Crystal record: Cs2PbCdBr3Cl3 (Pmmm)

Cs2PbCdBr3Cl3 was derived from Cs2PbHgBr6 (P4/mmm; itself made from CsPbBr3 by substitution) by replacing Hg by Cd, then replacing 50% of the Br by Cl in an ordered pattern.

How was it computed?
We optimised the atoms and lattice with plane-wave r2SCAN in VASP, keeping the symmetry. We then ran the hybrid HSE06@PBE (GPAW) on the result. For comparison we relaxed it with PBEsol (VASP).

Computing times, on virtual CPUs of a shared server
Method | k-points | One run
r2SCAN (VASP) | 5×5×3 | not given
r2SCAN (GPAW) | 5×5×3 | 8.1 min on 8 CPUs
PBEsol (VASP) | 5×5×3 | not given
TPSS (VASP) | 5×5×3 | not given
HSE06@PBE (GPAW) | 3×3×1 | 81 s on 2 CPUs
One run is the wall time to compute the 10-atom cell from scratch, at fixed geometry with those k-points, plus any analysis of its bands, orbitals and charges, which differs between methods.

A machine-learned potential finds that this structure, once disturbed, distorts and gains at least 8 meV per atom. Spin-orbit coupling is left out of the properties listed below, though the crystal holds Pb. The formation energy's elemental references include the Br2 molecule.

Where are the atoms?
{"space_group": "Pmmm (No. 47)", "abc_angstrom": [5.62, 5.802, 10.832], "angles": [90, 90, 90], "sites": [["Br", "1g", 0, 0.5, 0.5], ["Cl", "2t", 0.5, 0.5, 0.2639], ["Br", "1d", 0.5, 0, 0.5], ["Cl", "1e", 0, 0.5, 0], ["Br", "1b", 0.5, 0, 0], ["Cs", "2q", 0, 0, 0.2589], ["Cd", "1h", 0.5, 0.5, 0.5], ["Pb", "1f", 0.5, 0.5, 0]]}

What does the calculation predict?
Band gap (eV): r2SCAN gives 1.52, HSE06@PBE gives 1.79, PBEsol gives 0.88
Formation energy (eV/atom): r2SCAN gives −1.670, PBEsol gives −1.457
Volume per atom (Å³): r2SCAN gives 35.32, PBEsol gives 34.25
Harmonic-mean electron mass (m_e): r2SCAN gives 0.341, PBEsol gives 0.326

In r2SCAN the gap is indirect; the valence edge is mainly Cl p, Br p and Pb s.

What is known of its stability?
At 0 K, the machine-learned potential SevenNet-0 finds it unstable, with imaginary vibration at the zone centre (down to 57i cm⁻¹).